Relaxed structures from a DFT study of Nb on Zn's site in ZnInGaO4 (R3m)

They can include metastable forms and reference structures, such as a clean host or a free molecule. Learned potentials proposed many of the starting structures, and made any amorphous part.

A periodic cell (Ga9In9NbO36Zn8, charge +3), relaxed in r2SCAN:
63
Lattice="-4.966 -8.6013 0 4.966 -8.6013 0 -1.6553 -4.7785 8.5883" pbc="T T T"
Zn -0.014 -11.461 0.011
Nb -4.96 -8.607 0.016
Zn -3.228 -5.682 0.011
Zn -1.659 -2.966 0.013
O -0.008 -15.389 0.434
O -3.383 -9.514 0.448
O 3.391 -9.502 0.429
O 1.639 -6.681 0.548
O -1.654 -12.409 0.565
O 1.635 -12.414 0.566
O -0.012 -9.566 0.565
O -1.636 -6.693 0.56
O 0.011 -3.842 0.56
O 0.009 -17.208 2.334
O -1.609 -14.353 2.404
O 1.613 -14.361 2.432
O 3.312 -11.418 2.429
O 1.694 -8.632 2.403
Ga -1.65 -12.42 2.533
Ga 1.648 -12.419 2.529
O 0.004 -11.469 2.548
O -3.311 -11.42 2.458
Ga 0 -9.562 2.534
O -1.697 -8.624 2.459
Ga -1.657 -6.698 2.523
Ga 1.674 -6.7 2.507
Ga 0.007 -3.817 2.523
Ga -0.009 -15.278 2.649
O 0.007 -5.738 2.57
Ga -3.294 -9.566 2.697
Ga 3.294 -9.555 2.65
O -3.248 -15.329 4.436
O -1.616 -18.11 4.516
O -0.022 -15.351 4.516
O -1.686 -12.452 4.468
O 1.711 -12.457 4.475
O -4.998 -12.4 4.477
O 0.009 -9.515 4.469
O -1.692 -6.674 4.477
O -3.361 -9.528 4.561
In 0.048 -5.762 5.391
In 1.613 -14.358 5.512
In -0.004 -11.464 5.495
In 3.308 -11.42 5.513
In -1.671 -14.338 5.586
In -3.318 -11.478 5.584
In -1.65 -8.588 5.585
In 1.649 -8.587 5.589
In -0.009 -17.197 5.707
O -1.68 -16.231 6.649
O -3.365 -13.399 6.602
O 0.015 -13.373 6.598
O -1.649 -10.516 6.588
O 1.658 -10.529 6.6
O -0.011 -7.586 6.604
O -4.993 -10.549 6.656
O -3.293 -7.603 6.657
O -1.646 -4.784 6.722
Zn -1.653 -10.517 8.545
Zn -3.228 -13.347 8.551
Zn -0.106 -13.333 8.551
Zn 1.563 -10.446 8.554
Zn 0.011 -7.736 8.553

A periodic cell (Ga25In25NbO100Zn24, charge +3), relaxed in r2SCAN:
175
Lattice="-8.2766 -4.7785 8.5883 0 9.557 8.5883 -8.2766 4.7785 -8.5883" pbc="T T T"
Nb -8.276 4.779 -8.584
O -8.274 4.778 -6.24
Ga -9.944 3.816 -5.876
Ga -6.606 3.815 -5.872
Ga -8.276 6.706 -5.876
O -9.883 3.852 -4.015
O -6.67 3.852 -4.013
O -8.277 6.635 -4.016
In -13.233 1.919 -3.052
In -8.278 10.502 -3.052
In -9.928 1.902 -2.961
In -6.627 1.901 -2.959
In -3.321 1.918 -3.05
In -11.595 4.79 -2.961
In -4.959 4.791 -2.96
In -9.945 7.649 -2.962
In -6.61 7.649 -2.961
In -8.278 4.78 -2.823
O -8.278 2.839 -1.9
O -11.602 2.861 -1.948
O -4.953 2.861 -1.948
O -9.959 5.751 -1.901
O -6.597 5.752 -1.901
O -8.278 8.619 -1.948
Zn -13.121 0.037 -0.044
Zn -3.432 0.037 -0.041
Zn -11.575 2.876 0.025
Zn -4.981 2.877 0.024
Zn -14.805 2.956 -0.045
Zn -1.747 2.956 -0.042
Zn -8.278 8.588 0.025
Zn -9.961 11.344 -0.045
Zn -6.591 11.345 -0.045
Zn -8.278 2.855 0.074
Zn -9.945 5.743 0.073
Zn -6.611 5.743 0.074
O -13.262 1.901 0.561
O -9.948 1.893 0.572
O -6.608 1.892 0.572
O -3.292 1.902 0.562
O -11.614 4.778 0.572
O -8.278 4.78 0.568
O -4.942 4.778 0.572
O -9.943 7.67 0.572
O -6.612 7.671 0.572
O -8.276 10.537 0.561
O -13.297 -0.031 2.447
O -3.256 -0.031 2.446
O -14.952 2.839 2.445
O -1.6 2.838 2.446
O -9.933 11.531 2.444
O -6.62 11.532 2.447
Ga -11.589 -0.966 2.54
Ga -4.964 -0.966 2.54
Ga -8.277 -0.949 2.525
O -9.945 -0.008 2.515
O -6.609 -0.008 2.515
Ga -13.259 1.903 2.542
Ga -9.94 1.907 2.538
Ga -6.614 1.907 2.537
Ga -3.294 1.903 2.542
O -11.612 2.854 2.509
O -8.277 2.861 2.5
O -4.941 2.854 2.51
Ga -14.908 4.784 2.54
Ga -11.596 4.776 2.537
Ga -8.277 4.78 2.538
Ga -4.958 4.776 2.537
Ga -1.645 4.784 2.54
O -13.256 5.729 2.515
O -9.939 5.739 2.5
O -6.615 5.739 2.5
O -3.297 5.729 2.515
Ga -13.237 7.644 2.526
Ga -3.316 7.644 2.525
Ga -9.933 7.656 2.537
Ga -6.621 7.656 2.538
O -11.588 8.617 2.515
O -8.277 8.631 2.509
O -4.965 8.618 2.515
Ga -11.597 10.52 2.54
Ga -8.277 10.532 2.542
Ga -4.957 10.521 2.54
O -11.62 -0.935 4.487
O -8.277 -0.904 4.473
O -4.935 -0.934 4.486
O -13.279 1.893 4.481
O -9.94 1.921 4.479
O -6.616 1.92 4.478
O -3.277 1.893 4.482
O -14.899 4.743 4.486
O -1.657 4.743 4.486
O -11.587 4.772 4.478
O -8.279 4.781 4.475
O -4.97 4.772 4.478
O -13.201 7.623 4.473
O -9.925 7.65 4.478
O -6.632 7.65 4.479
O -3.355 7.622 4.473
O -11.556 10.533 4.486
O -5 10.532 4.487
O -8.278 10.555 4.481
In -8.278 -2.799 5.461
In -6.616 0.025 5.55
In -13.229 5.72 5.549
In -14.842 8.57 5.461
In -11.566 8.598 5.549
In -1.714 8.57 5.461
In -9.939 0.024 5.55
In -11.588 2.87 5.551
In -8.278 2.876 5.553
In -4.969 2.87 5.551
In -9.929 5.734 5.553
In -6.628 5.733 5.552
In -3.328 5.719 5.55
In -8.279 8.602 5.551
In -4.989 8.597 5.55
O -9.918 -1.918 6.602
O -6.636 -1.917 6.598
O -11.576 0.968 6.633
O -8.278 0.961 6.614
O -4.978 0.968 6.633
O -13.23 3.831 6.633
O -9.934 3.825 6.613
O -6.623 3.825 6.614
O -3.326 3.829 6.633
O -14.9 6.708 6.598
O -11.588 6.691 6.613
O -8.279 6.692 6.613
O -4.97 6.69 6.614
O -1.656 6.707 6.598
O -9.931 9.544 6.633
O -6.626 9.542 6.633
O -3.297 9.55 6.602
O -13.258 9.552 6.598
Zn -11.581 0.979 8.603
Zn -8.278 0.998 8.57
Zn -4.974 0.979 8.603
Zn -13.222 3.82 8.603
Zn -9.925 3.828 8.568
Zn -6.63 3.828 8.568
Zn -3.333 3.82 8.603
Zn -11.552 6.671 8.568
Zn -8.277 6.682 8.568
Zn -5.002 6.671 8.57
Zn -9.918 9.542 8.603
Zn -6.637 9.542 8.603
O -8.276 -2.953 9.007
O -14.971 8.645 9.002
O -1.58 8.645 9.006
O -9.91 0.015 9.161
O -6.645 0.014 9.16
O -11.568 2.881 9.162
O -8.277 2.885 9.17
O -4.988 2.881 9.163
O -13.221 5.749 9.16
O -9.918 5.727 9.169
O -6.637 5.726 9.17
O -3.334 5.749 9.16
O -11.588 8.577 9.16
O -8.278 8.579 9.162
O -4.967 8.577 9.161
O -8.276 0.973 11.145
Ga -8.277 2.877 11.121
Ga -9.924 5.73 11.12
Ga -6.629 5.73 11.121
O -11.573 6.683 11.145
O -4.98 6.682 11.145
O -9.934 3.822 11.166
O -6.619 3.822 11.171
O -8.276 6.693 11.166
O -8.278 2.894 13.108
O -9.912 5.724 13.107
O -6.644 5.724 13.108
O -8.277 4.78 15.305

A periodic cell (Ga9In9NbO36Zn8, charge +3), relaxed in HSE06:
63
Lattice="-4.966 -8.6013 0 4.966 -8.6013 0 -1.6553 -4.7785 8.5883" pbc="T T T"
Zn -0.014 -11.46 0.005
Nb -4.959 -8.606 0.011
Zn -3.227 -5.682 0.006
Zn -1.659 -2.966 0.006
O -0.007 -15.396 0.423
O -3.389 -9.511 0.428
O 3.397 -9.498 0.42
O 1.643 -6.684 0.55
O -1.66 -12.413 0.568
O 1.64 -12.416 0.573
O -0.013 -9.56 0.568
O -1.64 -6.693 0.568
O 0.009 -3.836 0.568
O 0.007 -17.207 2.334
O -1.605 -14.356 2.419
O 1.608 -14.361 2.447
O 3.31 -11.414 2.445
O 1.699 -8.634 2.419
Ga -1.65 -12.42 2.535
Ga 1.647 -12.419 2.533
O 0.004 -11.47 2.548
O -3.314 -11.418 2.47
Ga 0 -9.563 2.535
O -1.701 -8.623 2.472
Ga -1.659 -6.695 2.529
Ga 1.673 -6.7 2.504
Ga 0.002 -3.817 2.529
O 0.007 -5.738 2.568
Ga -0.008 -15.278 2.664
Ga -3.295 -9.566 2.702
Ga 3.296 -9.556 2.667
O -3.252 -15.325 4.435
O -1.614 -18.113 4.524
O -0.019 -15.35 4.523
O 1.71 -12.455 4.484
O -5.001 -12.408 4.487
O -1.682 -12.447 4.468
O 0.007 -9.522 4.468
O -1.687 -6.667 4.487
O -3.358 -9.53 4.56
In 0.054 -5.765 5.399
In 1.611 -14.359 5.515
In -0.008 -11.463 5.498
In 3.309 -11.418 5.516
In -1.669 -14.336 5.576
In -3.315 -11.479 5.579
In -1.648 -8.592 5.58
In 1.649 -8.589 5.577
In -0.006 -17.199 5.702
O -1.68 -16.232 6.635
O -3.354 -13.397 6.587
O 0.009 -13.371 6.584
O -4.986 -10.545 6.644
O -1.651 -10.514 6.587
O 1.653 -10.524 6.586
O -3.292 -7.61 6.643
O -0.006 -7.598 6.588
O -1.652 -4.78 6.726
Zn -3.23 -13.342 8.542
Zn -0.105 -13.333 8.544
Zn 1.562 -10.447 8.545
Zn 0.007 -7.736 8.543
Zn -1.655 -10.514 8.553

A periodic cell (Ga9In9NbO36Zn8, charge +2, net moment 1 μB), relaxed in HSE06:
63
Lattice="-4.966 -8.6013 0 4.966 -8.6013 0 -1.6553 -4.7785 8.5883" pbc="T T T"
Zn -3.277 -5.704 0.011
Zn -1.676 -2.927 0.006
Nb -4.923 -8.664 0.092
O -3.283 -9.547 0.423
O -0.031 -15.348 0.536
O 3.306 -9.497 0.489
O -1.649 -12.427 0.567
O 1.634 -12.42 0.565
O 0.001 -9.557 0.566
O -1.652 -6.69 0.564
O 1.644 -6.682 0.554
O 0.003 -3.813 0.561
O 0.022 -17.236 2.34
O -1.639 -14.338 2.48
O 1.634 -14.343 2.47
Ga -1.651 -12.418 2.533
Ga 1.646 -12.419 2.533
O 0.002 -11.466 2.53
O -3.311 -11.429 2.473
O 3.305 -11.437 2.454
Ga -0.001 -9.559 2.534
O -1.688 -8.618 2.484
O 1.672 -8.614 2.478
Ga -1.658 -6.69 2.528
Ga 1.658 -6.69 2.515
O -0.001 -5.728 2.535
Ga -0.001 -3.813 2.528
Ga -0.007 -15.267 2.598
Ga 3.28 -9.566 2.618
Ga -3.281 -9.574 2.674
O -1.619 -18.137 4.501
O -3.29 -15.308 4.454
O -0.004 -15.347 4.486
O -4.986 -12.407 4.478
O -1.676 -12.424 4.468
O 1.689 -12.441 4.479
O -3.347 -9.538 4.544
O -0.005 -9.538 4.473
O -1.674 -6.686 4.478
In -1.664 -14.336 5.534
In 1.635 -14.349 5.525
In -0.006 -11.464 5.512
In 3.309 -11.453 5.546
In 0.021 -5.747 5.463
In -3.316 -11.474 5.575
In -1.651 -8.594 5.577
In 1.651 -8.596 5.551
In -0.01 -17.2 5.661
O -1.677 -16.232 6.614
O -3.329 -13.388 6.578
O -0.005 -13.377 6.57
O -4.985 -10.534 6.64
O -1.656 -10.511 6.598
O 1.652 -10.516 6.588
O -3.304 -7.621 6.635
O -0.002 -7.622 6.589
O -1.657 -4.791 6.669
Zn -3.217 -13.339 8.532
Zn -0.081 -13.337 8.532
Zn 0.023 -7.734 8.545
Zn -1.668 -16.237 8.58
Zn -1.66 -10.502 8.566
Zn 1.6 -10.478 8.553

A periodic cell (Ga9In9NbO36Zn8, charge +3), relaxed in DD-RSH-CAM:
63
Lattice="-4.966 -8.6013 0 4.966 -8.6013 0 -1.6553 -4.7785 8.5883" pbc="T T T"
Zn -0.013 -11.461 0.006
Nb -4.961 -8.605 0.017
Zn -3.228 -5.683 0.007
Zn -1.659 -2.965 0.007
O -0.005 -15.406 0.43
O -3.399 -9.505 0.433
O 3.407 -9.495 0.427
O -1.661 -12.413 0.576
O 1.642 -12.417 0.581
O -0.013 -9.558 0.576
O -1.641 -6.692 0.578
O 1.643 -6.684 0.559
O 0.008 -3.836 0.578
O 0.006 -17.207 2.338
O -1.604 -14.357 2.422
O 1.607 -14.362 2.449
O 3.31 -11.413 2.447
O 1.7 -8.635 2.422
Ga -1.649 -12.42 2.536
Ga 1.647 -12.419 2.536
O 0.005 -11.471 2.543
O -3.315 -11.417 2.472
Ga 0 -9.565 2.536
O -1.702 -8.624 2.474
Ga -1.66 -6.694 2.533
Ga 1.673 -6.7 2.506
Ga 0.001 -3.817 2.533
O 0.006 -5.738 2.565
Ga -0.008 -15.278 2.668
Ga -3.295 -9.566 2.706
Ga 3.295 -9.557 2.67
O -3.255 -15.324 4.434
O -1.616 -18.116 4.522
O -0.018 -15.347 4.521
O 1.711 -12.456 4.485
O -5.004 -12.412 4.489
O -1.68 -12.446 4.465
O 0.007 -9.525 4.465
O -1.685 -6.663 4.489
O -3.356 -9.531 4.557
In 0.058 -5.768 5.399
In 1.608 -14.361 5.512
In -0.008 -11.463 5.496
In 3.309 -11.414 5.513
In -1.669 -14.336 5.567
In -3.315 -11.479 5.573
In -1.648 -8.592 5.573
In 1.649 -8.589 5.568
In -0.007 -17.198 5.689
O -1.678 -16.233 6.622
O -3.349 -13.395 6.576
O 0.006 -13.373 6.574
O -4.984 -10.541 6.632
O -1.653 -10.514 6.577
O 1.653 -10.521 6.576
O -3.295 -7.615 6.632
O -0.006 -7.604 6.577
O -1.657 -4.777 6.738
Zn -3.23 -13.341 8.545
Zn -0.102 -13.332 8.547
Zn 1.563 -10.449 8.549
Zn 0.006 -7.736 8.546
Zn -1.655 -10.514 8.556

A periodic cell (Ga9In9NbO36Zn8, charge +2, net moment 1 μB), relaxed in DD-RSH-CAM:
63
Lattice="-4.966 -8.6013 0 4.966 -8.6013 0 -1.6553 -4.7785 8.5883" pbc="T T T"
Zn -3.275 -5.703 0.012
Zn -1.676 -2.928 0.007
Nb -4.927 -8.659 0.098
O -3.295 -9.54 0.429
O -0.03 -15.35 0.544
O 3.313 -9.495 0.497
O -1.65 -12.426 0.576
O 1.636 -12.421 0.575
O 0 -9.556 0.575
O -1.652 -6.691 0.574
O 1.644 -6.683 0.565
O 0.003 -3.813 0.571
O 0.021 -17.235 2.342
O -1.638 -14.34 2.481
O 1.633 -14.344 2.471
Ga -1.65 -12.418 2.535
Ga 1.647 -12.419 2.536
O 0.003 -11.467 2.528
O -3.311 -11.427 2.475
O 3.304 -11.436 2.455
Ga -0.001 -9.561 2.536
O -1.688 -8.619 2.486
O 1.673 -8.616 2.48
Ga -1.659 -6.69 2.532
Ga 1.658 -6.69 2.519
O -0.001 -5.729 2.533
Ga -0.002 -3.814 2.532
Ga -0.007 -15.266 2.6
Ga 3.28 -9.567 2.621
Ga -3.281 -9.573 2.677
O -1.621 -18.139 4.498
O -3.291 -15.307 4.454
O -0.003 -15.344 4.482
O -4.988 -12.41 4.479
O -1.675 -12.424 4.466
O 1.69 -12.442 4.48
O -3.345 -9.539 4.54
O -0.004 -9.539 4.471
O -1.673 -6.682 4.479
In -1.663 -14.337 5.528
In 1.634 -14.35 5.522
In -0.006 -11.464 5.508
In 3.309 -11.452 5.543
In 1.651 -8.596 5.544
In 0.022 -5.748 5.464
In -0.01 -17.2 5.648
In -3.315 -11.474 5.569
In -1.651 -8.594 5.571
O -1.675 -16.233 6.602
O -3.325 -13.386 6.568
O -0.006 -13.378 6.561
O -4.983 -10.531 6.627
O -1.656 -10.511 6.587
O 1.652 -10.515 6.579
O -3.306 -7.624 6.622
O -0.001 -7.627 6.579
O -1.658 -4.79 6.672
Zn -3.22 -13.341 8.535
Zn -0.079 -13.339 8.537
Zn 0.022 -7.731 8.547
Zn -1.666 -16.238 8.582
Zn -1.66 -10.503 8.57
Zn 1.6 -10.478 8.557
